MgCuNF (P3m1)

This crystal was built from MgZnNF (P3m1; itself made from ZnO by substitution) by replacing Zn by Cu.

PBEsol: plane-wave DFT (VASP), gave the structure
SevenNet-0: machine-learned potential, relaxed for itself

Computing times, on virtual CPUs of a shared server
Method | k-points | One run
PBEsol (VASP) | 12×12×7 | not given
r2SCAN (Quantum ESPRESSO) | 12×12×7 | 3.3 min on 4 CPUs
SevenNet-0 | n/a | under 1 s on 1 CPU
One run is the wall time to compute the 4-atom cell from scratch, at fixed geometry with those k-points, plus any analysis of its bands, orbitals and charges, which differs between methods.

A machine-learned potential finds that this structure, once disturbed, distorts and gains at least 311 meV per atom. The density of states is a broadened average over interpolated bands, and can be 20% or more from the value at the Fermi level itself. The Fermi velocity is from interpolated bands, which at times puts it 10 to 20% too low.

Trigonal, P3m1 (No. 156), with a = 3.311 Å, c = 5.606 Å
N 1a (0, 0, 0.374)
F 1b (1/3, 2/3, 0.840)
Mg 1b (1/3, 2/3, 0.490)
Cu 1a (0, 0, 0.057)

Property | PBEsol | SevenNet-0
Formation energy (eV/atom) | −0.686 | −0.779
Volume per atom (Å³) | 13.31 | 13.74
Density of states at E_F (states/eV per atom) | 1.17 | n/a
Highest phonon at Γ (cm⁻¹) | 697 | 737
Mean Fermi velocity (10⁵ m/s) | 1.2 | n/a

It has no band gap in PBEsol, and the states at the Fermi level are mainly Cu d and N p.

At 0 K, PBEsol finds it unstable, with imaginary vibration at the zone centre (down to 123i cm⁻¹).